Relaxed structures: Zr3Ta5C8

A uniaxial stress strained Zr3Ta5C8 along [0001]. Positive strain is tensile. Indices refer to the conventional cell of the ordered crystal (R-3m). On the cubic axes of the simpler crystal in which Zr and Ta aren't told apart, [0001] is of the type <111>. The atoms and the rest of the lattice relaxed, so that the only stress is the imposed one.

Zr3Ta5C8 (R-3m), relaxed in PBEsol (VASP):
{"group": "R-3m", "cell": {"a": 3.193, "c": 62.814}, "sites": [["C", "6c", 0, 0, 0.0623], ["C", "6c", 0, 0, 0.1866], ["C", "6c", 0, 0, 0.3112], ["C", "6c", 0, 0, 0.4357], ["Ta", "3b", 0, 0, 0.5], ["Ta", "6c", 0, 0, 0.2509], ["Ta", "6c", 0, 0, 0.3755], ["Zr", "3a", 0, 0, 0], ["Zr", "6c", 0, 0, 0.1247]]}

Zr3Ta5C8 (R-3m), -0.8% uniaxial strain along [0001], relaxed in PBEsol (VASP):
{"group": "R-3m", "cell": {"a": 3.2, "c": 62.311}, "sites": [["C", "6c", 0, 0, 0.0623], ["C", "6c", 0, 0, 0.1867], ["C", "6c", 0, 0, 0.3112], ["C", "6c", 0, 0, 0.4357], ["Ta", "3b", 0, 0, 0.5], ["Ta", "6c", 0, 0, 0.2509], ["Ta", "6c", 0, 0, 0.3755], ["Zr", "3a", 0, 0, 0], ["Zr", "6c", 0, 0, 0.1247]]}

Zr3Ta5C8 (R-3m), +0.8% uniaxial strain along [0001], relaxed in PBEsol (VASP):
{"group": "R-3m", "cell": {"a": 3.187, "c": 63.316}, "sites": [["C", "6c", 0, 0, 0.0623], ["C", "6c", 0, 0, 0.1866], ["C", "6c", 0, 0, 0.3111], ["C", "6c", 0, 0, 0.4356], ["Ta", "3b", 0, 0, 0.5], ["Ta", "6c", 0, 0, 0.2509], ["Ta", "6c", 0, 0, 0.3755], ["Zr", "3a", 0, 0, 0], ["Zr", "6c", 0, 0, 0.1247]]}

Zr3Ta5C8 (R-3m), +1.6% uniaxial strain along [0001], relaxed in PBEsol (VASP):
{"group": "R-3m", "cell": {"a": 3.181, "c": 63.819}, "sites": [["C", "6c", 0, 0, 0.0623], ["C", "6c", 0, 0, 0.1866], ["C", "6c", 0, 0, 0.3111], ["C", "6c", 0, 0, 0.4356], ["Ta", "3b", 0, 0, 0.5], ["Ta", "6c", 0, 0, 0.2509], ["Ta", "6c", 0, 0, 0.3754], ["Zr", "3a", 0, 0, 0], ["Zr", "6c", 0, 0, 0.1247]]}

Zr3Ta5C8 (R-3m), +1.6% uniaxial strain along [0001], other dimensions held, relaxed in PBEsol (VASP):
{"group": "R-3m", "cell": {"a": 3.193, "c": 63.819}, "sites": [["C", "6c", 0, 0, 0.0623], ["C", "6c", 0, 0, 0.1866], ["C", "6c", 0, 0, 0.3111], ["C", "6c", 0, 0, 0.4356], ["Ta", "3b", 0, 0, 0.5], ["Ta", "6c", 0, 0, 0.2509], ["Ta", "6c", 0, 0, 0.3754], ["Zr", "3a", 0, 0, 0], ["Zr", "6c", 0, 0, 0.1247]]}
